Relaxed structures: Hf6Co4Cu5Au

Hydrostatic pressure was applied to Hf6Co4Cu5Au. The atoms and the lattice relaxed at each pressure.

Hf6Co4Cu5Au (Amm2), at 4 GPa, relaxed in r2SCAN:
{"group": "Amm2", "cell": {"a": 6.302, "b": 11.569, "c": 6.629}, "sites": [["Au", "2b", 0.5, 0, 0.7843], ["Co", "4d", 0, 0.1657, 0.5001], ["Co", "4e", 0.5, 0.1675, 0.4954], ["Cu", "2a", 0, 0, 0.7779], ["Cu", "4d", 0, 0.1114, 0.1095], ["Cu", "4e", 0.5, 0.1154, 0.1189], ["Hf", "4c", 0.2479, 0, 0.409], ["Hf", "8f", 0.2482, 0.2092, 0.7929]]}

Hf6Co4Cu5Au (Amm2), at 4 GPa, relaxed in PBEsol:
{"group": "Amm2", "cell": {"a": 6.314, "b": 11.473, "c": 6.557}, "sites": [["Au", "2a", 0, 0, 0.2168], ["Co", "4d", 0, 0.1671, 0.5039], ["Co", "4e", 0.5, 0.1651, 0.4995], ["Cu", "2b", 0.5, 0, 0.2231], ["Cu", "4d", 0, 0.1163, 0.8809], ["Cu", "4e", 0.5, 0.1124, 0.8899], ["Hf", "4c", 0.2519, 0, 0.5941], ["Hf", "8f", 0.2519, 0.2085, 0.2059]]}

Hf6Co4Cu5Au (Amm2), at 4 GPa, relaxed in HSE06:
{"group": "Amm2", "cell": {"a": 6.103, "b": 11.839, "c": 6.788}, "sites": [["Au", "2a", 0, 0, 0.2157], ["Co", "4d", 0, 0.1672, 0.5037], ["Co", "4e", 0.5, 0.1666, 0.5014], ["Cu", "2b", 0.5, 0, 0.2234], ["Cu", "4d", 0, 0.1143, 0.8823], ["Cu", "4e", 0.5, 0.1116, 0.8896], ["Hf", "4c", 0.2519, 0, 0.5849], ["Hf", "8f", 0.251, 0.2096, 0.2093]]}

Hf6Co4Cu5Au (Amm2), at 8 GPa, relaxed in r2SCAN:
{"group": "Amm2", "cell": {"a": 6.26, "b": 11.486, "c": 6.571}, "sites": [["Au", "2b", 0.5, 0, 0.7844], ["Co", "4d", 0, 0.1653, 0.5005], ["Co", "4e", 0.5, 0.1672, 0.4959], ["Cu", "2a", 0, 0, 0.7782], ["Cu", "4d", 0, 0.1116, 0.1092], ["Cu", "4e", 0.5, 0.1156, 0.1189], ["Hf", "4c", 0.248, 0, 0.4065], ["Hf", "8f", 0.2481, 0.2088, 0.7939]]}

Hf6Co4Cu5Au (Amm2), at 8 GPa, relaxed in PBEsol:
{"group": "Amm2", "cell": {"a": 6.268, "b": 11.396, "c": 6.505}, "sites": [["Au", "2a", 0, 0, 0.2166], ["Co", "4d", 0, 0.1669, 0.5034], ["Co", "4e", 0.5, 0.1647, 0.4992], ["Cu", "2b", 0.5, 0, 0.2227], ["Cu", "4d", 0, 0.1165, 0.8809], ["Cu", "4e", 0.5, 0.1124, 0.8902], ["Hf", "4c", 0.2518, 0, 0.5963], ["Hf", "8f", 0.252, 0.2081, 0.2051]]}

Hf6Co4Cu5Au (Amm2), at 8 GPa, relaxed in HSE06:
{"group": "Amm2", "cell": {"a": 6.06, "b": 11.746, "c": 6.726}, "sites": [["Au", "2a", 0, 0, 0.2154], ["Co", "4d", 0, 0.1671, 0.5034], ["Co", "4e", 0.5, 0.1664, 0.5011], ["Cu", "2b", 0.5, 0, 0.2228], ["Cu", "4d", 0, 0.1144, 0.8824], ["Cu", "4e", 0.5, 0.1114, 0.8902], ["Hf", "4c", 0.2519, 0, 0.5874], ["Hf", "8f", 0.2511, 0.2092, 0.2082]]}

Hf6Co4Cu5Au (Amm2), at 12 GPa, relaxed in r2SCAN:
{"group": "Amm2", "cell": {"a": 6.222, "b": 11.412, "c": 6.519}, "sites": [["Au", "2b", 0.5, 0, 0.7845], ["Co", "4d", 0, 0.1648, 0.5008], ["Co", "4e", 0.5, 0.167, 0.4964], ["Cu", "2a", 0, 0, 0.7785], ["Cu", "4d", 0, 0.1117, 0.109], ["Cu", "4e", 0.5, 0.1159, 0.1188], ["Hf", "4c", 0.2481, 0, 0.4041], ["Hf", "8f", 0.2479, 0.2084, 0.7947]]}

Hf6Co4Cu5Au (Amm2), at 12 GPa, relaxed in PBEsol:
{"group": "Amm2", "cell": {"a": 6.225, "b": 11.328, "c": 6.459}, "sites": [["Au", "2a", 0, 0, 0.2165], ["Co", "4d", 0, 0.1668, 0.5031], ["Co", "4e", 0.5, 0.1643, 0.499], ["Cu", "2b", 0.5, 0, 0.2223], ["Cu", "4d", 0, 0.1166, 0.881], ["Cu", "4e", 0.5, 0.1125, 0.8905], ["Hf", "4c", 0.2517, 0, 0.5982], ["Hf", "8f", 0.2522, 0.2078, 0.2044]]}

Hf6Co4Cu5Au (Amm2), at 12 GPa, relaxed in HSE06:
{"group": "Amm2", "cell": {"a": 6.022, "b": 11.663, "c": 6.671}, "sites": [["Au", "2a", 0, 0, 0.2151], ["Co", "4d", 0, 0.1668, 0.5031], ["Co", "4e", 0.5, 0.1661, 0.5007], ["Cu", "2b", 0.5, 0, 0.2224], ["Cu", "4d", 0, 0.1146, 0.8824], ["Cu", "4e", 0.5, 0.1114, 0.8906], ["Hf", "4c", 0.2519, 0, 0.5896], ["Hf", "8f", 0.2512, 0.2089, 0.2074]]}

Hf6Co4Cu5Au (Amm2), at 16 GPa, relaxed in r2SCAN:
{"group": "Amm2", "cell": {"a": 6.185, "b": 11.344, "c": 6.473}, "sites": [["Au", "2b", 0.5, 0, 0.7846], ["Co", "4d", 0, 0.1643, 0.5011], ["Co", "4e", 0.5, 0.1668, 0.4968], ["Cu", "2a", 0, 0, 0.7788], ["Cu", "4d", 0, 0.1119, 0.1088], ["Cu", "4e", 0.5, 0.1162, 0.1187], ["Hf", "4c", 0.2482, 0, 0.4021], ["Hf", "8f", 0.2478, 0.2081, 0.7954]]}

Hf6Co4Cu5Au (Amm2), at 16 GPa, relaxed in PBEsol:
{"group": "Amm2", "cell": {"a": 6.186, "b": 11.261, "c": 6.416}, "sites": [["Au", "2a", 0, 0, 0.2164], ["Co", "4d", 0, 0.1668, 0.5028], ["Co", "4e", 0.5, 0.1641, 0.4988], ["Cu", "2b", 0.5, 0, 0.2221], ["Cu", "4d", 0, 0.1167, 0.881], ["Cu", "4e", 0.5, 0.1125, 0.8907], ["Hf", "4c", 0.2516, 0, 0.5996], ["Hf", "8f", 0.2523, 0.2075, 0.2039]]}

Hf6Co4Cu5Au (Amm2), at 16 GPa, relaxed in HSE06:
{"group": "Amm2", "cell": {"a": 5.985, "b": 11.588, "c": 6.622}, "sites": [["Au", "2a", 0, 0, 0.2148], ["Co", "4d", 0, 0.1665, 0.5028], ["Co", "4e", 0.5, 0.1658, 0.5004], ["Cu", "2b", 0.5, 0, 0.222], ["Cu", "4d", 0, 0.1148, 0.8825], ["Cu", "4e", 0.5, 0.1114, 0.891], ["Hf", "4c", 0.2519, 0, 0.5916], ["Hf", "8f", 0.2513, 0.2086, 0.2067]]}
